Relaxed structures: HfSnO4

Films of HfSnO4 with (010) faces were cut to different thicknesses. Each has the bulk's composition, and bare surfaces. Indices refer to the conventional cell of the ordered crystal (Cmmm). On the tetragonal axes of the simpler crystal in which Sn and Hf aren't told apart, (010) is of the type {110}. The in-plane lattice was held at the bulk's, and all atoms relaxed.

The (010) surface of HfSnO4 (Cmmm), 6.8 Å film, relaxed in PBEsol (GPAW):
12
Lattice="3.1992 0 0 0 6.7855 0 0 0 19.0779" pbc="T T F"
O 0 0 6.326
Sn 1.6 0 7.479
O 1.6 2.111 7.772
O 1.6 4.675 7.772
Hf 0 3.393 8.127
O 0 0 9.01
O 0 3.393 10.067
Hf 0 0 10.951
O 1.6 1.282 11.306
O 1.6 5.503 11.306
Sn 1.6 3.393 11.599
O 0 3.393 12.751

The (010) surface of HfSnO4 (Cmmm), 10.2 Å film, relaxed in PBEsol (GPAW):
18
Lattice="3.1992 0 0 0 6.7855 0 0 0 22.4904" pbc="T T F"
O 0 0 6.489
Sn 1.6 0 7.668
O 1.6 2.129 7.717
O 1.6 4.656 7.717
Hf 0 3.393 7.948
O 0 0 9.165
O 0 3.393 9.927
Hf 0 0 11.245
O 1.6 1.363 11.245
Sn 1.6 3.393 11.245
O 1.6 5.422 11.245
O 0 3.393 12.563
O 0 0 13.326
Hf 0 3.393 14.543
Sn 1.6 0 14.822
O 1.6 2.129 14.774
O 1.6 4.656 14.774
O 0 0 16.001

The (010) surface of HfSnO4 (Cmmm), 13.7 Å film, relaxed in PBEsol (GPAW):
24
Lattice="3.1992 0 0 0 6.7855 0 0 0 25.9029" pbc="T T F"
O 0 0 6.373
Sn 1.6 0 7.541
O 1.6 2.124 7.735
O 1.6 4.661 7.735
Hf 0 3.393 8.041
O 0 0 9.048
O 0 3.393 10.008
Hf 0 0 11.06
O 1.6 1.338 11.211
O 1.6 5.448 11.211
Sn 1.6 3.393 11.404
O 0 3.393 12.664
O 0 0 13.239
Sn 1.6 0 14.499
O 1.6 2.055 14.692
O 1.6 4.73 14.692
Hf 0 3.393 14.843
O 0 0 15.894
O 0 3.393 16.855
Hf 0 0 17.862
O 1.6 1.268 18.168
O 1.6 5.517 18.168
Sn 1.6 3.393 18.362
O 0 3.393 19.53
